VSn2S2Te2Se2 (C2/m)

This crystal was derived from TiSn2S2Se4 (C2/m; itself made from SnSe2 by substitution) by replacing 50% of the Se by Te in an ordered pattern, then replacing Ti by V.

Structure relaxed by rev-vdW-DF2 in the program VASP. Also run on that structure: the hybrid HSE06+D3(BJ) (VASP) and r2SCAN+D3(BJ) (VASP).

Computing times, on virtual CPUs of a shared AMD EPYC server
Method | k-points | One run
rev-vdW-DF2 (VASP) | 8×8×4 | not given
r2SCAN+D3(BJ) (VASP) | 8×8×4 | not given
HSE06+D3(BJ) (VASP) | 5×5×2 | not given
PBEsol+DMFT (w2dynamics) | 10×10×4 | 20 min on 8 CPUs
One run is the wall time to compute the 9-atom cell from scratch, at fixed geometry with those k-points, plus any analysis of its bands, orbitals and charges, which differs between methods. DMFT's k-points and times are for primitive cells, which can have fewer atoms, and one run covers its bands and all the iterations of its loop.

The formation energy's elemental references include the S8 molecule. The density of states is a broadened average over interpolated bands, and can be 20% or more from the value at the Fermi level itself. The spins were started parallel, and another order may lie lower.

The crystal is monoclinic (C2/m). Its primitive cell in extended XYZ format, in Å:
9
Lattice="-3.6382 0 0 1.8191 1.3866 -6.984 0 -8.912 -0.1548" pbc="T T T"
S -1.819 -2.333 -4.277
S 0 -5.193 -2.862
V -1.819 0 0
Te -1.819 -2.68 -0.072
Te 0 -4.845 -7.067
Se -1.819 -7.674 -5.379
Se 0 0.148 -1.759
Sn 0 -2.53 -2.462
Sn -1.819 -4.995 -4.677

Formation energy (eV/atom): rev-vdW-DF2 gives −0.363
Spin moment per atom (μB): rev-vdW-DF2 gives 0.09, HSE06+D3(BJ) gives 0.20, r2SCAN+D3(BJ) gives 0.16
Volume per atom (Å³): rev-vdW-DF2 gives 25.25
Density of states at E_F (states/eV per atom): rev-vdW-DF2 gives 0.54, r2SCAN+D3(BJ) gives 0.42

It has no band gap in rev-vdW-DF2, and the states at the Fermi level are mainly V d and Te p. Dynamical mean-field theory (PBEsol+DMFT in w2dynamics; U = 4.9 eV and J = 0.64 eV on V d; a static U of 3 eV on S p and 3 eV on Se p and 2 eV on Te p) describes the paramagnet at 600 K. Such results depend on U and J, and some true Mott insulators stay metals. The paramagnet is a metal whose quasiparticles are damped, so its mass enhancement is rough. It has a mass enhancement of 1.8 and unscreened d moments of up to 1.2 μB.